Relaxed structures: Sn4Ge3Si9

One point defect at a time was put into Sn4Ge3Si9: Ge vacancy (next to 2 Ge, 1 Si and 1 Sn); Ge interstitial. The perfect cell has 32 atoms. Its lattice was held, and the atoms relaxed.

Sn4Ge3Si9 (Pm), relaxed in r2SCAN+rVV10:
{"group": "Pm", "cell": {"a": 7.053, "b": 4.064, "c": 13.438, "beta": 99.73}, "sites": [["Ge", "1a", 0.1515, 0, 0.388], ["Ge", "1a", 0.4473, 0, 0.3167], ["Ge", "1b", 0.616, 0.5, 0.3854], ["Si", "1a", 0.197, 0, 0.5697], ["Si", "1a", 0.3923, 0, 0.1338], ["Si", "1a", 0.5972, 0, 0.8712], ["Si", "1a", 0.6556, 0, 0.0503], ["Si", "1a", 0.8708, 0, 0.6132], ["Si", "1b", 0.1426, 0.5, 0.866], ["Si", "1b", 0.378, 0.5, 0.6278], ["Si", "1b", 0.4357, 0.5, 0.8065], ["Si", "1b", 0.6841, 0.5, 0.5654], ["Sn", "1a", 0.9306, 0, 0.8093], ["Sn", "1b", 0.206, 0.5, 0.0592], ["Sn", "1b", 0.8525, 0.5, 0.1144], ["Sn", "1b", 0.9428, 0.5, 0.3231]]}

A neutral Ge vacancy (next to 2 Ge, 1 Si and 1 Sn) in Sn4Ge3Si9 (Pm), 32-atom cell, relaxed in r2SCAN:
31
Lattice="0 -8.1489 0 -7.0789 -4.0744 -0.0273 2.3082 4.0744 -13.2648" pbc="T T T"
Si -0.225 -4.076 -12.578
Si -0.225 0.001 -12.578
Sn -3.415 -6.112 -12.51
Sn -3.66 -2.037 -12.453
Sn 1.03 -2.037 -11.693
Si -2.313 -4.001 -11.545
Si -2.313 -0.073 -11.545
Sn 0.809 2.037 -11.319
Ge -2.309 -4.005 -9.132
Ge -2.309 -0.07 -9.132
Sn 1.358 -2.037 -8.919
Sn -0.748 -6.112 -8.571
Ge -4.621 -8.473 -8.241
Ge -4.621 -3.75 -8.241
Ge -1.161 -2.037 -8.244
Si -0.973 -6.112 -5.86
Si -4.546 -8.169 -5.808
Si -4.546 -4.054 -5.808
Si -1.111 -2.037 -5.834
Si 0.141 -4.058 -5.177
Si 0.141 -0.017 -5.177
Si -3.377 -6.112 -5.065
Si -3.414 -2.037 -4.969
Si -3.476 -6.112 -2.589
Sn 0.022 -4.085 -2.573
Si -3.459 -2.037 -2.592
Sn 0.022 0.011 -2.573
Si -5.677 -10.186 -1.812
Si -5.735 -6.112 -1.795
Si -2.466 -8.159 -1.71
Si -2.466 -4.064 -1.71

A neutral Ge vacancy (next to 2 Ge, 1 Si and 1 Sn) in Sn4Ge3Si9 (Pm), 32-atom cell, relaxed in PBEsol:
31
Lattice="0 -8.1339 0 -7.0568 -4.067 -0.0153 2.3233 4.067 -13.2366" pbc="T T T"
Si -0.187 -4.076 -12.552
Si -0.187 0.009 -12.552
Sn -3.377 -6.1 -12.466
Sn -3.605 -2.033 -12.431
Sn 1.042 -2.033 -11.63
Si -2.26 -3.993 -11.486
Si -2.26 -0.074 -11.486
Sn 0.861 2.033 -11.284
Ge -2.292 -4.028 -9.069
Ge -2.292 -0.039 -9.069
Sn 1.407 -2.033 -8.852
Sn -0.616 -6.1 -8.528
Ge -4.652 -8.562 -8.249
Ge -4.652 -3.639 -8.249
Ge -1.139 -2.033 -8.229
Si -4.541 -8.164 -5.808
Si -0.986 -6.1 -5.83
Si -4.541 -4.037 -5.808
Si -1.113 -2.033 -5.819
Si 0.139 -4.051 -5.173
Si 0.139 -0.016 -5.173
Si -3.379 -6.1 -5.076
Si -3.412 -2.033 -4.959
Si -3.463 -6.1 -2.607
Sn 0.017 -4.08 -2.57
Si -3.445 -2.033 -2.586
Sn 0.017 0.014 -2.57
Si -5.656 -10.167 -1.793
Si -5.707 -6.1 -1.794
Si -2.466 -8.14 -1.71
Si -2.466 -4.061 -1.71

A neutral Ge vacancy (next to 2 Ge, 1 Si and 1 Sn) in Sn4Ge3Si9 (Pm), 32-atom cell, relaxed in r2SCAN+rVV10:
31
Lattice="0 -8.1289 0 -7.0532 -4.0644 -0.0214 2.3106 4.0644 -13.2381" pbc="T T T"
Sn -3.392 -6.097 -12.477
Si -0.214 -4.065 -12.549
Si -0.214 0 -12.549
Sn -3.638 -2.032 -12.424
Sn 1.034 -2.032 -11.651
Si -2.294 -3.99 -11.507
Si -2.294 -0.075 -11.507
Sn 0.817 2.032 -11.288
Ge -2.294 -4.001 -9.099
Ge -2.294 -0.063 -9.099
Sn 1.379 -2.032 -8.885
Sn -0.703 -6.097 -8.555
Ge -4.617 -8.49 -8.234
Ge -4.617 -3.703 -8.234
Ge -1.145 -2.032 -8.227
Si -4.527 -8.153 -5.802
Si -0.964 -6.097 -5.848
Si -4.527 -4.041 -5.802
Si -1.104 -2.032 -5.823
Si 0.145 -4.047 -5.168
Si 0.145 -0.017 -5.168
Si -3.363 -6.097 -5.065
Si -3.4 -2.032 -4.958
Si -3.462 -6.097 -2.59
Sn 0.021 -4.077 -2.569
Si -3.444 -2.032 -2.585
Sn 0.021 0.012 -2.569
Si -5.656 -10.161 -1.801
Si -5.713 -6.097 -1.788
Si -2.458 -8.138 -1.703
Si -2.458 -4.055 -1.703

A neutral Ge interstitial in Sn4Ge3Si9 (Pm), 32-atom cell, relaxed in r2SCAN:
33
Lattice="0 -8.1489 0 -7.0789 -4.0744 -0.0273 2.3082 4.0744 -13.2648" pbc="T T T"
Si -0.311 -4.074 -12.784
Sn -3.412 -6.165 -12.566
Sn -3.412 -1.984 -12.566
Si -0.211 0 -12.631
Sn 0.97 -2.132 -11.786
Sn 0.97 2.132 -11.786
Si -2.259 -4.074 -11.526
Si -2.247 0 -11.5
Ge -4.637 -4.074 -10.614
Ge -2.335 0 -9.082
Ge -2.296 -4.074 -9.037
Sn 1.122 -2.106 -8.927
Sn 1.122 2.106 -8.927
Ge -4.546 -8.149 -8.069
Ge -1.332 -6.145 -8.121
Ge -1.332 -2.004 -8.121
Ge -4.622 -4.074 -7.996
Si -4.69 -8.149 -5.657
Si -1.25 -6.109 -5.733
Si -1.25 -2.04 -5.733
Si -4.715 -4.074 -5.589
Si -0.032 -4.074 -5.164
Si -0.054 0 -5.156
Si -3.541 -6.113 -4.957
Si -3.541 -2.036 -4.957
Si -3.553 -6.095 -2.606
Sn -0.07 -4.074 -2.564
Si -3.553 -2.054 -2.606
Sn -0.056 0 -2.564
Si -5.767 -10.183 -1.863
Si -2.576 -8.149 -1.858
Si -5.767 -6.115 -1.863
Si -2.567 -4.074 -1.747

A neutral Ge interstitial in Sn4Ge3Si9 (Pm), 32-atom cell, relaxed in PBEsol:
33
Lattice="0 -8.1339 0 -7.0568 -4.067 -0.0153 2.3233 4.067 -13.2366" pbc="T T T"
Si -0.317 -4.067 -12.782
Si -0.161 0 -12.593
Sn -3.37 -6.157 -12.532
Sn -3.37 -1.977 -12.532
Sn 0.989 -2.157 -11.764
Sn 0.989 2.157 -11.764
Si -2.237 -4.067 -11.483
Si -2.197 0 -11.464
Ge -4.646 -4.067 -10.599
Ge -2.309 0 -9.056
Ge -2.279 -4.067 -9.006
Sn 1.128 -2.107 -8.903
Sn 1.128 2.107 -8.903
Ge -1.32 -6.133 -8.088
Ge -1.32 -2.001 -8.088
Ge -4.511 -8.134 -8.027
Ge -4.593 -4.067 -7.966
Si -1.234 -6.094 -5.701
Si -1.234 -2.04 -5.701
Si -4.667 -8.134 -5.616
Si -4.696 -4.067 -5.557
Si -0.02 -4.067 -5.158
Si -0.045 0 -5.151
Si -3.523 -6.098 -4.945
Si -3.523 -2.036 -4.945
Si -3.533 -6.076 -2.597
Sn -0.071 -4.067 -2.562
Si -3.533 -2.058 -2.597
Sn -0.048 0 -2.558
Si -5.743 -10.161 -1.855
Si -2.565 -8.134 -1.881
Si -5.743 -6.107 -1.855
Si -2.552 -4.067 -1.734

A neutral Ge interstitial in Sn4Ge3Si9 (Pm), 32-atom cell, relaxed in r2SCAN+rVV10:
33
Lattice="0 -8.1289 0 -7.0532 -4.0644 -0.0214 2.3106 4.0644 -13.2381" pbc="T T T"
Si -0.303 -4.064 -12.765
Si -0.193 0 -12.6
Sn -3.388 -6.151 -12.536
Sn -3.388 -1.978 -12.536
Sn 0.977 -2.134 -11.76
Sn 0.977 2.134 -11.76
Si -2.24 -4.064 -11.496
Si -2.225 0 -11.469
Ge -4.617 -4.064 -10.587
Ge -2.32 0 -9.062
Ge -2.279 -4.064 -9.016
Sn 1.124 -2.101 -8.909
Sn 1.124 2.101 -8.909
Ge -1.323 -6.131 -8.103
Ge -1.323 -1.998 -8.103
Ge -4.521 -8.129 -8.046
Ge -4.597 -4.064 -7.973
Si -1.24 -6.093 -5.719
Si -1.24 -2.036 -5.719
Si -4.668 -8.129 -5.639
Si -4.694 -4.064 -5.573
Si -0.027 -4.064 -5.153
Si -0.051 0 -5.146
Si -3.526 -6.097 -4.946
Si -3.526 -2.031 -4.946
Si -3.536 -6.078 -2.599
Sn -0.07 -4.064 -2.557
Si -3.536 -2.051 -2.599
Sn -0.056 0 -2.558
Si -5.744 -10.158 -1.854
Si -2.567 -8.129 -1.859
Si -5.744 -6.1 -1.854
Si -2.555 -4.064 -1.738
